Relaxed structures: MgMn4Se2Te3

In MgMn4Se2Te3, the spins of the Mn atoms were started parallel, alternating in sign from one plane of Mn to the next, or absent. Indices refer to the conventional cell of the ordered crystal (I-4m2). The atoms, the lattice and the sizes of the moments relaxed in each state.

MgMn4Se2Te3 (I-4m2), spins ferromagnetic, relaxed in r2SCAN (VASP):
{"group": "I-4m2", "cell": {"a": 4.406, "c": 30.763}, "sites": [["Mg", "2b", 0, 0, 0.5], ["Mn", "4e", 0, 0, 0.1079], ["Mn", "4e", 0, 0, 0.3035], ["Se", "4f", 0, 0.5, 0.6521], ["Te", "2c", 0, 0.5, 0.25], ["Te", "4f", 0, 0.5, 0.0549]]}

MgMn4Se2Te3 (I-4m2), spins ferromagnetic, relaxed in PBEsol (VASP):
{"group": "I-4m2", "cell": {"a": 4.327, "c": 30.397}, "sites": [["Mg", "2b", 0, 0, 0.5], ["Mn", "4e", 0, 0, 0.1094], ["Mn", "4e", 0, 0, 0.3035], ["Se", "4f", 0, 0.5, 0.6531], ["Te", "2c", 0, 0.5, 0.25], ["Te", "4f", 0, 0.5, 0.0568]]}

MgMn4Se2Te3 (I-4m2), spins alternating (100) planes, relaxed in r2SCAN (VASP):
{"group": "I-4m2", "cell": {"a": 4.388, "c": 30.296}, "sites": [["Mg", "2b", 0, 0, 0.5], ["Mn", "4e", 0, 0, 0.1097], ["Mn", "4e", 0, 0, 0.3033], ["Se", "4f", 0, 0.5, 0.1534], ["Te", "2d", 0, 0.5, 0.75], ["Te", "4f", 0, 0.5, 0.5559]]}

MgMn4Se2Te3 (I-4m2), spins alternating (100) planes, relaxed in PBEsol (VASP):
{"group": "I-4m2", "cell": {"a": 4.315, "c": 29.325}, "sites": [["Mg", "2b", 0, 0, 0.5], ["Mn", "4e", 0, 0, 0.1133], ["Mn", "4e", 0, 0, 0.3035], ["Se", "4f", 0, 0.5, 0.1554], ["Te", "2d", 0, 0.5, 0.75], ["Te", "4f", 0, 0.5, 0.5589]]}

MgMn4Se2Te3 (started in I-4m2), spins alternating (110) planes, relaxed in r2SCAN (VASP):
{"group": "F222", "cell": {"a": 6.121, "b": 6.206, "c": 30.607}, "sites": [["Mg", "4b", 0, 0, 0.5], ["Mn", "8g", 0, 0, 0.1091], ["Mn", "8g", 0, 0, 0.3033], ["Se", "8h", 0.25, 0.25, 0.6529], ["Te", "4c", 0.25, 0.25, 0.25], ["Te", "8h", 0.25, 0.25, 0.0558]]}

MgMn4Se2Te3 (started in I-4m2), spins alternating (110) planes, relaxed in PBEsol (VASP):
{"group": "F222", "cell": {"a": 5.912, "b": 6.149, "c": 29.865}, "sites": [["Mg", "4b", 0, 0, 0.5], ["Mn", "8g", 0, 0, 0.1118], ["Mn", "8g", 0, 0, 0.3033], ["Se", "8h", 0.25, 0.25, 0.6544], ["Te", "4c", 0.25, 0.25, 0.25], ["Te", "8h", 0.25, 0.25, 0.0587]]}

MgMn4Se2Te3 (I-4m2), no spin, relaxed in r2SCAN (VASP):
{"group": "I-4m2", "cell": {"a": 3.978, "c": 28.916}, "sites": [["Mg", "2b", 0, 0, 0.5], ["Mn", "4e", 0, 0, 0.1192], ["Mn", "4e", 0, 0, 0.3011], ["Se", "4f", 0, 0.5, 0.6588], ["Te", "2c", 0, 0.5, 0.25], ["Te", "4f", 0, 0.5, 0.0663]]}

MgMn4Se2Te3 (I-4m2), no spin, relaxed in PBEsol (VASP):
{"group": "I-4m2", "cell": {"a": 3.865, "c": 29.636}, "sites": [["Mg", "2b", 0, 0, 0.5], ["Mn", "4e", 0, 0, 0.1194], ["Mn", "4e", 0, 0, 0.3026], ["Se", "4f", 0, 0.5, 0.6585], ["Te", "2c", 0, 0.5, 0.25], ["Te", "4f", 0, 0.5, 0.0673]]}
